Relaxed structures: Zr4Co7Si6

One point defect at a time was put into Zr4Co7Si6: Si-on-Co antisite (6-fold site); Zr vacancy. The perfect cell has 34 atoms. Its lattice was held, and the atoms relaxed.

Zr4Co7Si6 (Im-3m), relaxed in r2SCAN (VASP):
{"group": "Im-3m", "cell": {"a": 7.693}, "sites": [["Co", "2a", 0, 0, 0], ["Co", "12d", 0, 0.25, 0.5], ["Si", "12e", 0, 0, 0.327], ["Zr", "8c", 0.25, 0.25, 0.25]]}

Zr4Co7Si6 (Im-3m), relaxed in LDA (CP2K):
{"group": "Im-3m", "cell": {"a": 7.595}, "sites": [["Co", "2a", 0, 0, 0], ["Co", "12d", 0, 0.25, 0.5], ["Si", "12e", 0, 0, 0.3248], ["Zr", "8c", 0.25, 0.25, 0.25]]}

A neutral Si-on-Co antisite (6-fold site) in Zr4Co7Si6 (Im-3m), 34-atom cell, relaxed in r2SCAN (VASP):
{"group": "Pm-3m", "cell": {"a": 7.693}, "sites": [["Co", "1b", 0.5, 0.5, 0.5], ["Co", "12h", 0, 0.2511, 0.5], ["Si", "1a", 0, 0, 0], ["Si", "6e", 0, 0, 0.3376], ["Si", "6f", 0.1728, 0.5, 0.5], ["Zr", "8g", 0.2515, 0.2515, 0.2515]]}

A neutral Si-on-Co antisite (6-fold site) in Zr4Co7Si6 (Im-3m), 34-atom cell, relaxed in PBEsol (VASP):
{"group": "Pm-3m", "cell": {"a": 7.657}, "sites": [["Co", "1b", 0.5, 0.5, 0.5], ["Co", "12h", 0, 0.2513, 0.5], ["Si", "1a", 0, 0, 0], ["Si", "6e", 0, 0, 0.3357], ["Si", "6f", 0.1755, 0.5, 0.5], ["Zr", "8g", 0.2508, 0.2508, 0.2508]]}

A neutral Si-on-Co antisite (6-fold site) in Zr4Co7Si6 (Im-3m), 34-atom cell, relaxed in LDA (CP2K):
{"group": "Pm-3m", "cell": {"a": 7.595}, "sites": [["Co", "1b", 0.5, 0.5, 0.5], ["Co", "12h", 0, 0.2512, 0.5], ["Si", "1a", 0, 0, 0], ["Si", "6e", 0, 0, 0.3358], ["Si", "6f", 0.1754, 0.5, 0.5], ["Zr", "8g", 0.251, 0.251, 0.251]]}

A neutral Zr vacancy in Zr4Co7Si6 (Im-3m), 34-atom cell, relaxed in r2SCAN (VASP):
{"group": "R-3m", "cell": {"a": 10.88, "c": 13.325}, "sites": [["Co", "6c", 0, 0, 0.2573], ["Co", "18f", 0, 0.2489, 0], ["Co", "18g", 0, 0.2529, 0.5], ["Si", "18h", 0.1016, 0.2031, 0.1362], ["Si", "18h", 0.1101, 0.2203, 0.6385], ["Zr", "3b", 0, 0, 0.5], ["Zr", "9d", 0, 0.5, 0.5], ["Zr", "9e", 0, 0.5, 0]]}

A neutral Zr vacancy in Zr4Co7Si6 (Im-3m), 34-atom cell, relaxed in PBEsol (VASP):
{"group": "R-3m", "cell": {"a": 10.828, "c": 13.262}, "sites": [["Co", "6c", 0, 0, 0.2578], ["Co", "18f", 0, 0.2484, 0], ["Co", "18g", 0, 0.2533, 0.5], ["Si", "18h", 0.1004, 0.2008, 0.1369], ["Si", "18h", 0.1096, 0.2191, 0.639], ["Zr", "3b", 0, 0, 0.5], ["Zr", "9d", 0, 0.5, 0.5], ["Zr", "9e", 0, 0.5, 0]]}

A neutral Zr vacancy in Zr4Co7Si6 (Im-3m), 34-atom cell, relaxed in LDA (CP2K):
{"group": "R-3m", "cell": {"a": 10.741, "c": 13.155}, "sites": [["Co", "6c", 0, 0, 0.2576], ["Co", "18f", 0, 0.2487, 0], ["Co", "18g", 0, 0.2532, 0.5], ["Si", "18h", 0.1003, 0.2007, 0.1366], ["Si", "18h", 0.1095, 0.2191, 0.6392], ["Zr", "3b", 0, 0, 0.5], ["Zr", "9d", 0, 0.5, 0.5], ["Zr", "9e", 0, 0.5, 0]]}
